Relaxed structures: NiTaO4

Films of NiTaO4 were cut with (100) or (110) faces. Each has the bulk's composition, and bare surfaces. Indices refer to the conventional cell of the ordered crystal (I41md). On the tetragonal axes of the simpler crystal in which Ni and Ta aren't told apart, (100) is of the type {110} and (110) is of the type {100}. The in-plane lattice was held at the bulk's, and all atoms relaxed.

NiTaO4 (I41md), spin-polarized, relaxed in r2SCAN+rVV10:
{"group": "I4_1md", "cell": {"a": 6.565, "c": 5.852}, "sites": [["Ni", "4a", 0, 0, 0.7502], ["O", "8b", 0, 0.1932, 0.9946], ["O", "8b", 0, 0.1968, 0.5069], ["Ta", "4a", 0, 0, 0.2439]]}

The (100) surface of NiTaO4 (I41md), 9.8 Å film, spin-polarized, relaxed in HSE06:
36
Lattice="6.6301 0 0 0 5.8191 0 0 0 22.1448" pbc="T T F"
O 0 1.527 6.619
O 0 4.254 6.552
O 2.104 2.911 7.591
O 4.526 2.911 7.591
Ta 0 5.766 7.582
O 2.068 5.8 7.569
O 4.562 5.8 7.569
Ni 3.315 4.33 7.716
Ni 0 2.897 7.854
Ta 3.315 1.467 7.955
O 0 1.436 9.133
O 0 4.344 9.089
O 3.315 4.343 9.704
O 3.315 1.497 9.779
Ni 3.315 0.025 11.072
O 1.241 0.096 11.072
O 5.389 0.096 11.072
Ni 0 1.479 11.072
O 1.299 2.884 11.072
O 5.331 2.884 11.072
Ta 3.315 3.1 11.072
Ta 0 4.443 11.072
O 3.315 1.497 12.366
O 3.315 4.343 12.44
O 0 1.436 13.012
O 0 4.344 13.056
Ta 3.315 1.467 14.189
Ni 0 2.897 14.29
Ni 3.315 4.33 14.428
O 2.104 2.911 14.554
O 4.526 2.911 14.554
Ta 0 5.766 14.563
O 2.068 5.8 14.576
O 4.562 5.8 14.576
O 0 1.527 15.525
O 0 4.254 15.593

The (100) surface of NiTaO4 (I41md), 9.8 Å film, spin-polarized, relaxed in PBEsol:
36
Lattice="6.5612 0 0 0 5.8331 0 0 0 22.1448" pbc="T T F"
O 0 4.254 6.545
O 0 1.538 6.568
O 2.015 2.911 7.643
O 4.547 2.911 7.643
Ta 0 5.796 7.568
O 2.052 5.831 7.552
O 4.51 5.831 7.552
Ni 0 2.895 7.832
Ni 3.281 4.35 7.762
Ta 3.281 1.492 7.975
O 0 1.422 9.085
O 0 4.352 9.079
O 3.281 4.389 9.693
O 3.281 1.477 9.813
O 1.306 0.049 11.072
Ni 3.281 0.008 11.072
O 5.256 0.049 11.072
Ni 0 1.472 11.072
O 1.298 2.892 11.072
O 5.263 2.892 11.072
Ta 3.281 3.121 11.072
Ta 0 4.465 11.072
O 3.281 1.477 12.332
O 3.281 4.389 12.451
O 0 1.422 13.06
O 0 4.352 13.066
Ta 3.281 1.492 14.17
Ni 0 2.895 14.312
Ni 3.281 4.35 14.383
O 2.015 2.911 14.502
O 4.547 2.911 14.502
Ta 0 5.796 14.576
O 2.052 5.831 14.593
O 4.51 5.831 14.593
O 0 1.538 15.577
O 0 4.254 15.599

The (100) surface of NiTaO4 (I41md), 9.8 Å film, spin-polarized, relaxed in r2SCAN:
36
Lattice="6.5904 0 0 0 5.8587 0 0 0 22.1448" pbc="T T F"
O 0 4.281 6.539
O 0 1.536 6.597
O 2.052 2.921 7.622
O 4.539 2.921 7.622
Ta 0 5.806 7.571
O 2.052 5.853 7.566
O 4.539 5.853 7.566
Ni 3.295 4.367 7.739
Ni 0 2.909 7.842
Ta 3.295 1.486 7.965
O 0 1.438 9.115
O 0 4.374 9.082
O 3.295 4.384 9.701
O 3.295 1.5 9.794
Ni 3.295 0.02 11.072
O 1.272 0.075 11.072
O 5.319 0.075 11.072
Ni 0 1.489 11.072
O 1.293 2.907 11.072
O 5.297 2.907 11.072
Ta 3.295 3.127 11.072
Ta 0 4.482 11.072
O 3.295 1.5 12.351
O 3.295 4.384 12.444
O 0 1.438 13.03
O 0 4.374 13.063
Ta 3.295 1.486 14.179
Ni 0 2.909 14.303
Ni 3.295 4.367 14.406
O 2.052 2.921 14.523
O 4.539 2.921 14.523
Ta 0 5.806 14.574
O 2.052 5.853 14.579
O 4.539 5.853 14.579
O 0 1.536 15.547
O 0 4.281 15.606

The (100) surface of NiTaO4 (I41md), 9.8 Å film, spin-polarized, relaxed in r2SCAN+rVV10:
36
Lattice="6.565 0 0 0 5.8519 0 0 0 22.1448" pbc="T T F"
O 0 4.274 6.546
O 0 1.536 6.604
O 2.037 2.919 7.635
O 4.528 2.919 7.635
Ta 0 5.8 7.578
O 2.044 5.845 7.574
O 4.521 5.845 7.574
Ni 3.282 4.362 7.747
Ni 0 2.906 7.849
Ta 3.282 1.487 7.974
O 0 1.436 9.121
O 0 4.367 9.086
O 3.282 4.383 9.702
O 3.282 1.497 9.8
Ni 3.282 0.019 11.072
O 1.274 0.073 11.072
O 5.291 0.073 11.072
Ni 0 1.486 11.072
O 1.288 2.9 11.072
O 5.277 2.9 11.072
Ta 3.282 3.126 11.072
Ta 0 4.478 11.072
O 3.282 1.497 12.345
O 3.282 4.383 12.443
O 0 1.436 13.023
O 0 4.367 13.059
Ta 3.282 1.487 14.171
Ni 0 2.906 14.295
Ni 3.282 4.362 14.398
O 2.037 2.919 14.51
O 4.528 2.919 14.51
Ta 0 5.8 14.567
O 2.044 5.845 14.571
O 4.521 5.845 14.571
O 0 1.536 15.541
O 0 4.274 15.598

The (110) surface of NiTaO4 (I41md), 11.6 Å film, spin-polarized, relaxed in HSE06:
30
Lattice="5.5175 -0.0319 0 -2.4205 4.9584 0 0 0 24.1058" pbc="T T F"
O 2.162 2.149 6.438
O -2.016 4.639 6.371
Ta 0.931 1.133 7.391
Ni 2.21 3.731 7.41
O 4.615 0.507 8.233
O 0.662 2.965 8.151
O 1.965 0.419 8.8
O 3.52 2.994 8.864
Ta 3.607 1.277 9.722
Ni -0.423 3.701 9.684
O -0.411 2.054 10.582
O 1.113 4.414 10.597
O 2.317 1.935 11.14
O -1.642 4.524 11.195
Ni 0.779 1.239 12.053
Ta 2.338 3.72 12.053
O 4.789 0.482 12.911
O 0.739 2.927 12.966
O 2.029 0.52 13.524
O 3.495 2.916 13.509
Ni 3.519 1.223 14.422
Ta -0.413 3.804 14.384
O 1.172 4.47 15.242
O -0.474 1.952 15.306
O -1.544 4.378 15.873
O 2.385 1.881 15.955
Ta 0.618 1.33 16.715
Ni 2.404 3.609 16.696
O 5.054 0.194 17.735
O 0.999 2.88 17.668

The (110) surface of NiTaO4 (I41md), 11.6 Å film, spin-polarized, relaxed in PBEsol:
30
Lattice="5.48 0 0 -2.3755 4.9384 0 0 0 24.1058" pbc="T T F"
O -1.942 4.561 6.438
O 2.132 2.166 6.475
Ta 0.918 1.12 7.427
Ni 2.229 3.718 7.495
O 4.566 0.549 8.227
O 0.641 3 8.2
O 1.945 0.447 8.845
O 3.474 3.025 8.853
Ni -0.398 3.684 9.708
Ta 3.6 1.317 9.759
O -0.332 1.996 10.624
O 1.159 4.42 10.583
O 2.343 1.956 11.16
O -1.55 4.46 11.166
Ni 0.785 1.249 12.053
Ta 2.365 3.762 12.053
O 4.691 0.536 12.94
O 0.747 2.96 12.946
O 1.943 0.566 13.482
O 3.481 2.96 13.522
Ta -0.374 3.815 14.346
Ni 3.492 1.238 14.398
O -0.44 1.947 15.261
O 1.22 4.442 15.253
O 2.425 1.878 15.905
O -1.485 4.353 15.879
Ni 2.385 3.62 16.611
Ta 0.611 1.313 16.679
O 1.027 2.86 17.631
O 4.952 0.227 17.668

The (110) surface of NiTaO4 (I41md), 11.6 Å film, spin-polarized, relaxed in r2SCAN:
30
Lattice="5.5044 -0.0002 0 -2.3862 4.9602 0 0 0 24.1058" pbc="T T F"
O -1.947 4.61 6.412
O 2.168 2.163 6.464
Ta 0.932 1.139 7.408
Ni 2.248 3.741 7.461
O 4.6 0.541 8.234
O 0.662 2.996 8.188
O 1.954 0.447 8.826
O 3.503 3.026 8.858
Ta 3.611 1.305 9.742
Ni -0.407 3.709 9.7
O -0.37 2.03 10.606
O 1.149 4.439 10.594
O 2.342 1.961 11.148
O -1.589 4.501 11.178
Ni 0.785 1.249 12.053
Ta 2.359 3.753 12.053
O 4.745 0.519 12.927
O 0.752 2.96 12.958
O 1.99 0.547 13.5
O 3.502 2.959 13.511
Ni 3.519 1.241 14.405
Ta -0.39 3.82 14.363
O 1.209 4.468 15.248
O -0.444 1.955 15.28
O 2.413 1.896 15.917
O -1.506 4.38 15.872
Ni 2.397 3.648 16.644
Ta 0.622 1.333 16.698
O 1.01 2.891 17.642
O 4.998 0.243 17.694

The (110) surface of NiTaO4 (I41md), 11.6 Å film, spin-polarized, relaxed in r2SCAN+rVV10:
30
Lattice="5.4873 0.0065 0 -2.3728 4.9478 0 0 0 24.1058" pbc="T T F"
O -1.926 4.59 6.428
O 2.179 2.155 6.483
Ta 0.929 1.14 7.419
Ni 2.246 3.737 7.471
O 4.575 0.55 8.231
O 0.655 2.997 8.192
O 1.938 0.455 8.846
O 3.487 3.032 8.872
Ta 3.601 1.308 9.749
Ni -0.403 3.702 9.708
O -0.356 2.02 10.607
O 1.156 4.426 10.59
O 2.342 1.954 11.159
O -1.568 4.484 11.184
Ni 0.784 1.248 12.053
Ta 2.358 3.75 12.053
O 4.721 0.53 12.922
O 0.745 2.957 12.947
O 1.975 0.554 13.499
O 3.487 2.961 13.516
Ni 3.511 1.242 14.397
Ta -0.382 3.812 14.357
O 1.221 4.456 15.233
O -0.43 1.943 15.259
O 2.417 1.89 15.913
O -1.487 4.361 15.875
Ni 2.394 3.644 16.634
Ta 0.624 1.331 16.687
O 0.997 2.897 17.623
O 4.972 0.254 17.678
